Relaxed structures: La2ScAlO6

Hydrostatic pressure was applied to La2ScAlO6. The atoms and the lattice relaxed at each pressure.

La2ScAlO6 (P4/mmm), at 2.5 GPa, relaxed in PBEsol (VASP):
{"group": "P4/mmm", "cell": {"a": 5.459, "c": 3.925}, "sites": [["Al", "1a", 0, 0, 0], ["La", "2e", 0, 0.5, 0.5], ["O", "1b", 0, 0, 0.5], ["O", "1d", 0.5, 0.5, 0.5], ["O", "4j", 0.2387, 0.2387, 0], ["Sc", "1c", 0.5, 0.5, 0]]}

La2ScAlO6 (P4/mmm), at 5 GPa, relaxed in PBEsol (VASP):
{"group": "P4/mmm", "cell": {"a": 5.437, "c": 3.908}, "sites": [["Al", "1a", 0, 0, 0], ["La", "2e", 0, 0.5, 0.5], ["O", "1b", 0, 0, 0.5], ["O", "1d", 0.5, 0.5, 0.5], ["O", "4j", 0.2387, 0.2387, 0], ["Sc", "1c", 0.5, 0.5, 0]]}

La2ScAlO6 (P4/mmm), at 7.5 GPa, relaxed in PBEsol (VASP):
{"group": "P4/mmm", "cell": {"a": 5.417, "c": 3.893}, "sites": [["Al", "1a", 0, 0, 0], ["La", "2e", 0, 0.5, 0.5], ["O", "1b", 0, 0, 0.5], ["O", "1d", 0.5, 0.5, 0.5], ["O", "4j", 0.2387, 0.2387, 0], ["Sc", "1c", 0.5, 0.5, 0]]}

La2ScAlO6 (P4/mmm), at 10 GPa, relaxed in PBEsol (VASP):
{"group": "P4/mmm", "cell": {"a": 5.397, "c": 3.878}, "sites": [["Al", "1a", 0, 0, 0], ["La", "2e", 0, 0.5, 0.5], ["O", "1b", 0, 0, 0.5], ["O", "1d", 0.5, 0.5, 0.5], ["O", "4j", 0.2387, 0.2387, 0], ["Sc", "1c", 0.5, 0.5, 0]]}
